La2NiPd3Zn3Ge3 (P3m1)

La2NiPd3Zn3Ge3 was derived from La2Pd4Zn3Ge3 (P6/mmm; itself made from LaPd2Ga3 by substitution) by replacing 25% of the Pd by Ni in an ordered pattern.

Method
Structure relaxed by PBEsol in the program VASP. Relaxed separately: the machine-learned potential PET-OMat-S.

Computing times, on virtual CPUs of a shared server
Method | k-points | One run
PBEsol (VASP) | 7×7×4 | not given
r2SCAN (GPAW) | 7×7×4 | 63 min on 8 CPUs
PET-OMat-S | n/a | under 1 s on 1 CPU
One run is the wall time to compute the 12-atom cell from scratch, at fixed geometry with those k-points, plus any analysis of its bands, orbitals and charges, which differs between methods.

The density of states is a broadened average over interpolated bands, and can be 20% or more from the value at the Fermi level itself. The properties listed below are for a state with no moment on Ni.

Structure
The crystal is trigonal (P3m1). Its primitive cell in extended XYZ format, in Å:
12
Lattice="5.3727 0 0 -2.6864 4.6529 0 0 0 8.4087" pbc="T T T"
Zn 2.686 0.032 4.25
Zn 1.371 2.31 4.25
Zn 4.002 2.31 4.25
Ge 2.686 0.017 8.359
Ge 1.358 2.318 8.359
Ge 4.015 2.318 8.359
Ni 2.686 1.551 6.315
Pd 0 3.102 6.26
Pd 2.686 1.551 2.14
Pd 0 3.102 2.154
La 0 0 6.478
La 0 0 1.893

Properties
Method | Formation energy (eV/atom) | Volume per atom (Å³) | Bulk modulus (GPa) | Density of states within 0.4 eV of E_F (states/eV per atom)
PBEsol | −0.586 | 17.52 | n/a | 0.46
PET-OMat-S | −0.579 | 18.38 | 91 | n/a

It has no band gap in PBEsol.

Stability
At 0 K, PET-OMat-S finds no imaginary vibration in a supercell of 48 atoms. Its PBEsol energy of mixing from La2Pd4Zn3Ge3 and La2Ni4Zn3Ge3 in the P6/mmm structure is +9 meV/atom.